Computed properties of LiCaSnNbO6 (F-43m)

LiCaSnNbO6 was modelled from KCaZrNbO6 (F-43m) by replacing Zr by Hf, then replacing K by Li, then replacing Hf by Sn.

Structure relaxed by PBEsol in the program VASP. Also run on that structure: the hybrid HSE06@PBE (GPAW) and r2SCAN+rVV10 (VASP). Relaxed separately: the machine-learned potential MACE-MPA-0.

Computing times, on virtual CPUs of a shared server
Method | k-points | One run
PBEsol (VASP) | 6×6×6 | not given
r2SCAN+rVV10 (VASP) | 6×6×6 | not given
HSE06@PBE (GPAW) | 3×3×3 | 84 s on 2 CPUs
MACE-MPA-0 | n/a | under 1 s on 1 CPU
One run is the wall time to compute the 10-atom cell from scratch, at fixed geometry with those k-points, plus any analysis of its bands, orbitals and charges, which differs between methods.

A machine-learned potential finds that this structure, once disturbed, distorts and gains at least 147 meV per atom.

data_LiCaSnNbO6
_symmetry_space_group_name_H-M 'F-43m'
_symmetry_Int_Tables_number 216
_cell_length_a 7.949
_cell_length_b 7.949
_cell_length_c 7.949
_cell_angle_alpha 90
_cell_angle_beta 90
_cell_angle_gamma 90
loop_
_atom_site_label
_atom_site_fract_x
_atom_site_fract_y
_atom_site_fract_z
O1 0 0 0.2458
Li1 0.25 0.25 0.75
Ca1 0.25 0.25 0.25
Sn1 0 0 0.5
Nb1 0 0 0

Nb has 6 O at 1.95 Å; Sn has 6 O at 2.02 Å.

Band gap (eV): PBEsol gives 3.49, HSE06@PBE gives 5.56, r2SCAN+rVV10 gives 3.97
Formation energy (eV/atom): PBEsol gives −2.370, MACE-MPA-0 gives −2.362
Volume per atom (Å³): PBEsol gives 12.55, MACE-MPA-0 gives 13.05
Highest TO phonon at Γ (cm⁻¹): PBEsol gives 908, MACE-MPA-0 gives 857

In PBEsol the gap is direct; the valence edge is mainly O p; the conduction edge is mainly Nb d.

At 0 K, PBEsol finds it unstable, with imaginary vibration at the zone centre (down to 209i cm⁻¹).